Computed properties of LaAuS2 (Pc)

The starting structure is a calculated one from the Alexandria database (agm003138026).

How was it computed?
r2SCAN: meta-GGA DFT (VASP), gave the structure
PBEsol: plane-wave DFT (VASP), relaxed for itself
MACE-MPA-0+D3(BJ): machine-learned potential, relaxed for itself

Computing times, on virtual CPUs of a shared Intel Xeon server
Method | k-points | One run
r2SCAN (VASP) | 8×3×5 | 3.5 min on 4 CPUs
PBEsol (VASP) | 8×3×5 | 5.4 min on 1 CPU
MS2 (VASP) | 8×3×5 | 6 min on 2 CPUs
HSE06 (VASP) | 4×2×3 | 4.8 min on 16 CPUs
revM06 (VASP) | 4×2×3 | 4.4 min on 12 CPUs
MACE-MPA-0+D3(BJ) | n/a | under 1 s on 1 CPU
One run is the wall time to compute the 8-atom cell from scratch, at fixed geometry with those k-points, plus any analysis of its bands, orbitals and charges, which differs between methods. Semilocal runs correct the energies, forces and stresses of HSE06 (VASP) for a coarse k-mesh, and a single run's time leaves them out.

The formation energy's elemental references include the S8 molecule.

Where are the atoms?
The crystal is monoclinic (Pc). Its primitive cell in extended XYZ format, in Å:
8
Lattice="4.491 0 -0.023 0 9.1692 0 -4.5094 0 5.5411" pbc="T T T"
S -2.271 3.147 5.421
S -0.017 6.022 2.651
S -0.008 0.566 2.774
S 2.246 8.603 0.003
La 0.001 1.295 0.016
La -2.254 7.875 2.786
Au 1.12 4.582 1.275
Au -1.135 4.587 4.046

What is known of its stability?
At 0 K, PBEsol finds a vibration that is very soft or unstable. The hybrid HSE06 in the program VASP relaxes the crystal into a higher symmetry, or very nearly so.

What does the calculation predict?
Band gap (eV): r2SCAN gives 2.00, PBEsol gives 1.56
Formation energy (eV/atom): r2SCAN gives −1.580, PBEsol gives −1.334, MACE-MPA-0+D3(BJ) gives −1.376
Volume per atom (Å³): r2SCAN gives 28.40, PBEsol gives 27.42, MACE-MPA-0+D3(BJ) gives 26.56
Bulk modulus (GPa): MACE-MPA-0+D3(BJ) gives 24

In r2SCAN the gap is indirect; the valence edge is mainly S p and Au d; the conduction edge is mainly La d and Au p. revM06 typically makes a semiconductor's gap 1.3 eV too wide. The hybrid revM06 in the program VASP disagrees on the band gap, giving 4.11 eV. r2SCAN in the program GPAW has no result, as it didn't converge within the allowed steps. LDA in the program GPAW has no result, as it didn't converge within the allowed steps.